Monoclinic VSn2S6 from first principles

The starting structure is that of SnS2 (P-3m1), with 1/3 of the Sn replaced by V in one ordered arrangement.

Method
The geometry is from PBE+D3(BJ) (GPAW, 550 eV cutoff) under symmetry constraints.

Computing times, on virtual CPUs of a shared server
Method | k-points | One run
PBE+D3(BJ) (GPAW) | 9×9×4 | 4.5 min on 8 CPUs
One run is the wall time to compute the 9-atom cell from scratch, at fixed geometry with those k-points, plus any analysis of its bands, orbitals and charges, which differs between methods.

The density of states is a broadened average over interpolated bands, and can be 20% or more from the value at the Fermi level itself. The formation energy's elemental references include the S8 molecule. The spins were started parallel, and another order may lie lower.

Structure
The crystal is monoclinic (C2/m). Its primitive cell in extended XYZ format, in Å:
9
Lattice="0 -3.5346 0 -6.3626 1.7673 -0.2331 2.1349 0 -8.1875" pbc="T T T"
S -3.638 0 -4.135
S -0.59 -1.767 -4.285
S 1.422 0 -6.454
S -2.176 0 -7.193
S -2.052 -1.767 -1.228
S -5.65 -1.767 -1.966
V 1.067 0 -4.094
Sn -3.845 0 -1.582
Sn -0.382 -1.767 -6.838

Properties
Property | PBE+D3(BJ)
Formation energy (eV/atom) | −0.604
Spin moment per atom (μB) | 0.11
Volume per atom (Å³) | 20.65
Density of states at E_F (states/eV per atom) | 0.40

It has no band gap in PBE+D3(BJ), and the states at the Fermi level are mainly V d and S p.